Relaxed structures: VMnAs

Biaxial strain was applied to VMnAs in the (100) plane. Positive strain is tensile. The atoms and the rest of the lattice relaxed, so that the only stress is the imposed one.

VMnAs (P4/nmm), spin-polarized, relaxed in PBEsol (GPAW):
{"group": "P4/nmm", "origin": 2, "cell": {"a": 3.565, "c": 6.357}, "sites": [["As", "2c", 0.25, 0.25, 0.2903], ["Mn", "2c", 0.25, 0.25, 0.6721], ["V", "2a", 0.25, 0.75, 0]]}

VMnAs (P4/nmm), +0.75% biaxial strain in the (100) plane, spin-polarized, relaxed in PBEsol (GPAW) (doubtful: the cells may differ in a second way, such as a distortion that only some of them made, so their differences needn't come from the stated change):
{"group": "Pmmn", "origin": 2, "cell": {"a": 3.51, "b": 3.592, "c": 6.405}, "sites": [["As", "2b", 0.25, 0.75, 0.7099], ["Mn", "2b", 0.25, 0.75, 0.3296], ["V", "2a", 0.25, 0.25, 0.9981]]}

VMnAs (P4/nmm), +1.5% biaxial strain in the (100) plane, spin-polarized, relaxed in PBEsol (GPAW) (doubtful: the cells may differ in a second way, such as a distortion that only some of them made, so their differences needn't come from the stated change):
{"group": "Pmmn", "origin": 2, "cell": {"a": 3.465, "b": 3.618, "c": 6.453}, "sites": [["As", "2b", 0.25, 0.75, 0.7102], ["Mn", "2b", 0.25, 0.75, 0.3309], ["V", "2a", 0.25, 0.25, 0.9965]]}

VMnAs (P4/nmm), +2.25% biaxial strain in the (100) plane, spin-polarized, relaxed in PBEsol (GPAW) (doubtful: the cells may differ in a second way, such as a distortion that only some of them made, so their differences needn't come from the stated change):
{"group": "Pmmn", "origin": 2, "cell": {"a": 3.422, "b": 3.645, "c": 6.5}, "sites": [["As", "2b", 0.25, 0.75, 0.7105], ["Mn", "2b", 0.25, 0.75, 0.3323], ["V", "2a", 0.25, 0.25, 0.9952]]}

VMnAs (P4/nmm), +2.25% biaxial strain in the (100) plane, other dimensions held, spin-polarized, relaxed in PBEsol (GPAW):
{"group": "Pmmn", "origin": 2, "cell": {"a": 3.565, "b": 3.645, "c": 6.5}, "sites": [["As", "2b", 0.25, 0.75, 0.7142], ["Mn", "2b", 0.25, 0.75, 0.3318], ["V", "2a", 0.25, 0.25, 0.9985]]}
